Relaxed structures: Pd6Ge2Si

Biaxial strain was applied to Pd6Ge2Si in the (0001) plane. Positive strain is tensile. The atoms and the rest of the lattice relaxed, so that the only stress is the imposed one.

Pd6Ge2Si (P-6), relaxed in r2SCAN (VASP):
{"group": "P-6", "cell": {"a": 6.61, "c": 3.532}, "sites": [["Ge", "1c", "1/3", "2/3", 0], ["Ge", "1f", "2/3", "1/3", 0.5], ["Pd", "3j", 0.4013, 0.0623, 0], ["Pd", "3k", 0.0478, 0.7473, 0.5], ["Si", "1a", 0, 0, 0]]}

Pd6Ge2Si (P-6), +0.5% biaxial strain in the (0001) plane, relaxed in r2SCAN (VASP):
{"group": "P-6", "cell": {"a": 6.637, "c": 3.509}, "sites": [["Ge", "1c", "1/3", "2/3", 0], ["Ge", "1f", "2/3", "1/3", 0.5], ["Pd", "3j", 0.401, 0.0612, 0], ["Pd", "3k", 0.0468, 0.747, 0.5], ["Si", "1a", 0, 0, 0]]}

Pd6Ge2Si (P-6), +0.5% biaxial strain in the (0001) plane, relaxed in PBEsol (VASP):
{"group": "P3", "cell": {"a": 6.632, "c": 3.425}, "sites": [["Ge", "1b", "1/3", "2/3", 0.9998], ["Ge", "1c", "2/3", "1/3", 0.5], ["Pd", "3d", 0.0484, 0.7402, 0.5], ["Pd", "3d", 0.3971, 0.0602, 0], ["Si", "1a", 0, 0, 0]]}

Pd6Ge2Si (P-6), +1% biaxial strain in the (0001) plane, relaxed in r2SCAN (VASP):
{"group": "P-6", "cell": {"a": 6.67, "c": 3.478}, "sites": [["Ge", "1c", "1/3", "2/3", 0], ["Ge", "1f", "2/3", "1/3", 0.5], ["Pd", "3j", 0.4002, 0.0599, 0], ["Pd", "3k", 0.046, 0.7461, 0.5], ["Si", "1a", 0, 0, 0]]}

Pd6Ge2Si (P-6), +1% biaxial strain in the (0001) plane, relaxed in PBEsol (VASP):
{"group": "P-6", "cell": {"a": 6.665, "c": 3.391}, "sites": [["Ge", "1c", "1/3", "2/3", 0], ["Ge", "1f", "2/3", "1/3", 0.5], ["Pd", "3j", 0.3955, 0.0586, 0], ["Pd", "3k", 0.0475, 0.7384, 0.5], ["Si", "1a", 0, 0, 0]]}

Pd6Ge2Si (P-6), +1.5% biaxial strain in the (0001) plane, relaxed in r2SCAN (VASP):
{"group": "P-6", "cell": {"a": 6.703, "c": 3.443}, "sites": [["Ge", "1c", "1/3", "2/3", 0], ["Ge", "1f", "2/3", "1/3", 0.5], ["Pd", "3j", 0.3991, 0.0584, 0], ["Pd", "3k", 0.0453, 0.7447, 0.5], ["Si", "1a", 0, 0, 0]]}

Pd6Ge2Si (P-6), +1.5% biaxial strain in the (0001) plane, relaxed in PBEsol (VASP):
{"group": "P-6", "cell": {"a": 6.698, "c": 3.36}, "sites": [["Ge", "1d", "1/3", "2/3", 0.5], ["Ge", "1e", "2/3", "1/3", 0], ["Pd", "3j", 0.0464, 0.737, 0], ["Pd", "3k", 0.3942, 0.057, 0.5], ["Si", "1b", 0, 0, 0.5]]}

Pd6Ge2Si (P-6), +1.5% biaxial strain in the (0001) plane, other dimensions held, relaxed in r2SCAN (VASP):
{"group": "P-6", "cell": {"a": 6.703, "c": 3.537}, "sites": [["Ge", "1c", "1/3", "2/3", 0], ["Ge", "1f", "2/3", "1/3", 0.5], ["Pd", "3j", 0.402, 0.06, 0], ["Pd", "3k", 0.0438, 0.75, 0.5], ["Si", "1a", 0, 0, 0]]}

Pd6Ge2Si (P-6), +1.5% biaxial strain in the (0001) plane, other dimensions held, relaxed in PBEsol (VASP):
{"group": "P3", "cell": {"a": 6.698, "c": 3.462}, "sites": [["Ge", "1b", "1/3", "2/3", 0.9999], ["Ge", "1c", "2/3", "1/3", 0.5], ["Pd", "3d", 0.0453, 0.7436, 0.5], ["Pd", "3d", 0.3984, 0.059, 0], ["Si", "1a", 0, 0, 0]]}
